Relaxed structures: NaAlGe

Films of NaAlGe with (100) faces were cut to different thicknesses. Each has the bulk's composition, and bare surfaces. The in-plane lattice was held at the bulk's, and all atoms relaxed.

NaAlGe (P4/nmm), relaxed in PBE (GPAW):
{"group": "P4/nmm", "origin": 2, "cell": {"a": 4.191, "c": 7.447}, "sites": [["Al", "2a", 0.25, 0.75, 0], ["Ge", "2c", 0.25, 0.25, 0.7844], ["Na", "2c", 0.25, 0.25, 0.3604]]}

The (100) surface of NaAlGe (P4/nmm), 4.2 Å film, relaxed in PBE (GPAW):
6
Lattice="4.1906 0 0 0 7.4471 0 0 0 15.0926" pbc="T T F"
Na 2.095 4.646 6.424
Ge 2.095 1.692 6.614
Al 0 0.293 6.72
Al 2.095 7.154 8.372
Ge 0 5.755 8.479
Na 0 2.801 8.669

The (100) surface of NaAlGe (P4/nmm), 6.3 Å film, relaxed in PBE (GPAW):
9
Lattice="4.1906 0 0 0 7.4471 0 0 0 17.1852" pbc="T T F"
Ge 2.095 1.471 6.303
Na 2.095 4.767 6.434
Al 0 0.105 6.585
Al 2.095 0.094 8.593
Na 0 2.682 8.593
Ge 0 5.792 8.593
Al 0 0.105 10.6
Na 2.095 4.767 10.751
Ge 2.095 1.471 10.883

The (100) surface of NaAlGe (P4/nmm), 8.4 Å film, relaxed in PBE (GPAW):
12
Lattice="4.1906 0 0 0 7.4471 0 0 0 19.2777" pbc="T T F"
Ge 2.095 1.659 6.468
Na 2.095 4.768 6.488
Al 0 0.291 6.651
Ge 0 5.855 8.501
Al 2.095 0.043 8.594
Na 0 2.735 8.673
Na 2.095 4.712 10.605
Al 0 7.404 10.684
Ge 2.095 1.592 10.777
Al 2.095 7.156 12.627
Na 0 2.679 12.79
Ge 0 5.788 12.809

The (100) surface of NaAlGe (P4/nmm), 10.5 Å film, relaxed in PBE (GPAW):
15
Lattice="4.1906 0 0 0 7.4471 0 0 0 21.3703" pbc="T T F"
Ge 2.095 1.539 6.36
Na 2.095 4.735 6.411
Al 0 0.159 6.602
Al 2.095 0.028 8.546
Ge 0 5.793 8.53
Na 0 2.69 8.579
Ge 2.095 1.55 10.685
Na 2.095 4.754 10.685
Al 0 7.403 10.685
Al 2.095 0.028 12.824
Na 0 2.69 12.791
Ge 0 5.793 12.84
Al 0 0.159 14.768
Ge 2.095 1.539 15.01
Na 2.095 4.735 14.96
